Relaxed structures: Zn3SeTe2

Films of Zn3SeTe2 with (100) faces were cut to different thicknesses. Each has the bulk's composition, and bare surfaces. Indices refer to the conventional cell of the ordered crystal (Imm2). On the cubic axes of the simpler crystal in which Se and Te aren't told apart, (100) is of the type {110}. The in-plane lattice was held at the bulk's, and all atoms relaxed.

The (100) surface of Zn3SeTe2 (Imm2), 4.2 Å film, relaxed in PBEsol (VASP):
12
Lattice="5.9121 0 0 0 12.5771 0 0 0 15.094" pbc="T T F"
Te 1.254 2.133 6.185
Te 1.254 10.444 6.185
Se 1.262 6.289 6.464
Zn 0.148 0 7.14
Zn 0.258 4.263 7.272
Zn 0.258 8.314 7.272
Zn 3.214 2.025 7.822
Zn 3.214 10.552 7.822
Zn 3.104 6.289 7.954
Se 4.218 0 8.63
Te 4.21 4.156 8.909
Te 4.21 8.421 8.909

The (100) surface of Zn3SeTe2 (Imm2), 6.3 Å film, relaxed in PBEsol (VASP):
18
Lattice="5.9121 0 0 0 12.5771 0 0 0 17.188" pbc="T T F"
Te 1.467 2.08 6.284
Te 1.467 10.497 6.284
Se 1.467 6.289 6.422
Zn 0.303 4.276 6.949
Zn 0.303 8.302 6.949
Zn 0.13 0 6.997
Se 4.227 0 8.594
Zn 2.746 2.007 8.594
Te 4.226 4.203 8.594
Zn 2.596 6.289 8.594
Te 4.226 8.375 8.594
Zn 2.746 10.57 8.594
Zn 0.13 0 10.191
Zn 0.303 4.276 10.239
Zn 0.303 8.302 10.239
Se 1.467 6.289 10.766
Te 1.467 2.08 10.904
Te 1.467 10.497 10.904

The (100) surface of Zn3SeTe2 (Imm2), 8.4 Å film, relaxed in PBEsol (VASP):
24
Lattice="5.9121 0 0 0 12.5771 0 0 0 19.282" pbc="T T F"
Te 1.455 2.084 6.221
Te 1.455 10.493 6.221
Se 1.487 6.289 6.418
Zn 0.362 4.275 7.027
Zn 0.362 8.302 7.027
Zn 0.198 0 7.083
Zn 2.857 2.009 8.421
Zn 2.857 10.568 8.421
Zn 2.686 6.289 8.521
Se 4.288 0 8.653
Te 4.299 4.206 8.67
Te 4.299 8.371 8.67
Te 1.343 2.083 10.612
Se 1.332 6.289 10.629
Te 1.343 10.495 10.612
Zn 5.642 0 10.761
Zn 5.813 4.28 10.861
Zn 5.813 8.298 10.861
Zn 3.154 6.289 12.199
Zn 3.318 2.013 12.255
Zn 3.318 10.564 12.255
Se 4.443 0 12.864
Te 4.411 4.204 13.061
Te 4.411 8.373 13.061
